Na6AsBi (P-6m2)

The starting structure is that of Na3Bi (P6_3/mmc), with 1/2 of the Bi replaced by As in one ordered arrangement.

Structure relaxed by PBE in the program VASP. Also run on that structure: the hybrid HSE06 (VASP) and r2SCAN (GPAW). Relaxed separately: the machine-learned potential PET-MAD-S 1.6.

Computing times, on virtual CPUs of a shared server
Method | k-points | One run
PBE (VASP) | 6×6×3 | not given
r2SCAN (GPAW) | 6×6×3 | 3.4 min on 2 CPUs
HSE06 (VASP) | 3×3×2 | not given
PET-MAD-S 1.6 | n/a | under 1 s on 1 CPU
One run is the wall time to compute the 8-atom cell from scratch, at fixed geometry with those k-points, plus any analysis of its bands, orbitals and charges, which differs between methods.

Spin-orbit coupling is left out of the properties listed below, though the crystal holds Bi.

The crystal is hexagonal, P-6m2 (No. 187), with a = 5.292 Å, c = 9.404 Å. Its sites are Na 2h (1/3, 2/3, 0.321), 2i (2/3, 1/3, 0.161), 1a (0, 0, 0), 1b (0, 0, 1/2); As 1c (1/3, 2/3, 0); Bi 1f (2/3, 1/3, 1/2).

Property | Method and value
Band gap (eV) | PBE gives 0.00, HSE06 gives 0.22, r2SCAN gives 0.25
Formation energy (eV/atom) | PBE gives −0.390, PET-MAD-S 1.6 gives −0.516
Volume per atom (Å³) | PBE gives 28.51, PET-MAD-S 1.6 gives 27.75
Bulk modulus (GPa) | PBE gives 20, PET-MAD-S 1.6 gives 20
Highest TO phonon at Γ (cm⁻¹) | PBE gives 199, PET-MAD-S 1.6 gives 211

It has no band gap in PBE.

At 0 K, PBE finds no imaginary vibration at the zone centre.